Zr3V2Ge3 (P63/mcm)

The starting structure is that of Zr3Ti2Si3 (P63/mcm), with Ti replaced by V, and Si replaced by Ge.

Method
VASP relaxed the atoms and the lattice in PBE, with PBE PAW potentials (V_pv, Ge_d, Zr_sv), a 520 eV cutoff, Gaussian smearing of 0.1 eV and 4×4×5 k-points along the computed cell's own vectors. The spins are collinear and spin–orbit coupling is left out, so no moment has an orbital part. An atom's moment is the part within a sphere round it, so the atoms' moments needn't add up to the cell's.

Computing times, on virtual CPUs of a shared server
Method | k-points | Work | Runs | Total CPU time
PBE (VASP) | 4×4×5 | 1 cell of 16 atoms, relaxed | 4 | 67 min
A total includes any relaxation, mostly from another method's geometry, and further runs for band edges, spin states, other properties or references, whose cells and meshes can differ.

The PBE formation energy is against the pure elements, each relaxed by the same method, and has no fitted corrections. In a test on known compounds, such values lay typically 0.05 eV per atom from measured enthalpies, and over 0.18 in one case of ten. It doesn't show whether the crystal is stable against other compounds.

Results
Net spin moment of the 16-atom cell: PBE gives 0.00 μB
Formation energy: PBE gives −0.662 eV/atom
Volume: PBE gives 17.36 Å³ per atom

In PBE the state given has no atom with a moment of 0.1 μB or more, and no gap or one of under 0.1 eV. Its spins started with sizes of 2.5 μB on V. The crystal was first relaxed from a start with parallel spins, and two other patterns of signs were then tried at that geometry. Both ended with much the same moments as the first. An order that wasn't tried may lie lower. The relaxation kept the symmetry of the atoms and their starting spins. Any distortions of under 0.02 Å were then averaged out.

Structure
The crystal is hexagonal (P63/mcm). Its 16-atom cell in POSCAR format:
Zr3V2Ge3
1.0
7.8037 0 0
-3.9019 6.7582 0
0 0 5.2653
V Ge Zr
4 6 6
Direct
0.3333 0.6667 0.5
0.6667 0.3333 0.5
0.6667 0.3333 0
0.3333 0.6667 0
0.3991 0 0.25
0 0.3991 0.25
0.6009 0.6009 0.25
0.6009 0 0.75
0 0.6009 0.75
0.3991 0.3991 0.75
0.7485 0 0.25
0 0.7485 0.25
0.2515 0.2515 0.25
0.2515 0 0.75
0 0.2515 0.75
0.7485 0.7485 0.75

Spin moments in μB, in the same order of atoms:
PBE: 0.00 0.00 0.00 0.00 0.00 0.00 0.00 0.00 0.00 0.00 0.00 0.00 0.00 0.00 0.00 0.00